Relaxed structures: La5InSe4

A uniaxial stress strained La5InSe4 along [110]. Positive strain is tensile. Indices refer to the conventional cell of the ordered crystal (I4/m). The atoms and the rest of the lattice relaxed, so that the only stress is the imposed one.

La5InSe4 (I4/m), relaxed in PBEsol (VASP):
{"group": "I4/m", "cell": {"a": 9.679, "c": 6.098}, "sites": [["In", "2b", 0, 0, 0.5], ["La", "2a", 0, 0, 0], ["La", "8h", 0.1026, 0.6909, 0.5], ["Se", "8h", 0.1034, 0.7004, 0]]}

La5InSe4 (I4/m), -1% uniaxial strain along [110], relaxed in r2SCAN (VASP):
{"group": "C2/m", "cell": {"a": 13.77, "b": 6.198, "c": 9.778, "beta": 134.38}, "sites": [["In", "2b", 0, 0.5, 0], ["La", "2a", 0, 0, 0], ["La", "4i", 0.1019, 0.5, 0.4073], ["La", "4i", 0.1943, 0, 0.797], ["Se", "4i", 0.1026, 0, 0.4038], ["Se", "4i", 0.1991, 0.5, 0.8009]]}

La5InSe4 (I4/m), -1% uniaxial strain along [110], relaxed in PBEsol (VASP):
{"group": "C2/m", "cell": {"a": 13.551, "b": 6.101, "c": 9.62, "beta": 134.32}, "sites": [["In", "2b", 0, 0.5, 0], ["La", "2a", 0, 0, 0], ["La", "4i", 0.1023, 0.5, 0.4113], ["La", "4i", 0.1908, 0, 0.7936], ["Se", "4i", 0.1038, 0, 0.4035], ["Se", "4i", 0.2005, 0.5, 0.8037]]}

La5InSe4 (I4/m), +1% uniaxial strain along [110], relaxed in r2SCAN (VASP):
{"group": "C2/m", "cell": {"a": 13.841, "b": 6.19, "c": 9.829, "beta": 134.39}, "sites": [["In", "2b", 0, 0.5, 0], ["La", "2a", 0, 0, 0], ["La", "4i", 0.1018, 0.5, 0.4068], ["La", "4i", 0.1945, 0, 0.797], ["Se", "4i", 0.1025, 0, 0.4038], ["Se", "4i", 0.199, 0.5, 0.8007]]}

La5InSe4 (I4/m), +1% uniaxial strain along [110], relaxed in PBEsol (VASP):
{"group": "C2/m", "cell": {"a": 13.612, "b": 6.095, "c": 9.663, "beta": 134.33}, "sites": [["In", "2b", 0, 0.5, 0], ["La", "2a", 0, 0, 0], ["La", "4i", 0.1023, 0.5, 0.4112], ["La", "4i", 0.1909, 0, 0.7938], ["Se", "4i", 0.1036, 0, 0.4035], ["Se", "4i", 0.2004, 0.5, 0.8035]]}

La5InSe4 (I4/m), +2% uniaxial strain along [110], relaxed in r2SCAN (VASP):
{"group": "C2/m", "cell": {"a": 13.777, "b": 6.186, "c": 9.828, "beta": 133.8}, "sites": [["In", "2b", 0, 0.5, 0], ["La", "2a", 0, 0, 0], ["La", "4i", 0.1013, 0.5, 0.406], ["La", "4i", 0.1946, 0, 0.7975], ["Se", "4i", 0.1028, 0, 0.4044], ["Se", "4i", 0.1991, 0.5, 0.8003]]}

La5InSe4 (I4/m), +2% uniaxial strain along [110], relaxed in PBEsol (VASP):
{"group": "C2/m", "cell": {"a": 13.539, "b": 6.092, "c": 9.651, "beta": 133.67}, "sites": [["In", "2b", 0, 0.5, 0], ["La", "2a", 0, 0, 0], ["La", "4i", 0.102, 0.5, 0.4108], ["La", "4i", 0.1909, 0, 0.7941], ["Se", "4i", 0.1038, 0, 0.4038], ["Se", "4i", 0.2005, 0.5, 0.8032]]}

La5InSe4 (I4/m), +2% uniaxial strain along [110], other dimensions held, relaxed in r2SCAN (VASP):
{"group": "C2/m", "cell": {"a": 13.909, "b": 6.194, "c": 9.934, "beta": 134.43}, "sites": [["In", "2b", 0, 0.5, 0], ["La", "2a", 0, 0, 0], ["La", "4i", 0.1026, 0.5, 0.7975], ["La", "4i", 0.1956, 0, 0.5942], ["Se", "4i", 0.1013, 0, 0.8001], ["Se", "4i", 0.1983, 0.5, 0.5958]]}

La5InSe4 (I4/m), +2% uniaxial strain along [110], other dimensions held, relaxed in PBEsol (VASP):
{"group": "C2/m", "cell": {"a": 13.688, "b": 6.098, "c": 9.776, "beta": 134.43}, "sites": [["In", "2b", 0, 0.5, 0], ["La", "2a", 0, 0, 0], ["La", "4i", 0.103, 0.5, 0.7941], ["La", "4i", 0.1916, 0, 0.5895], ["Se", "4i", 0.1027, 0, 0.803], ["Se", "4i", 0.1999, 0.5, 0.5964]]}
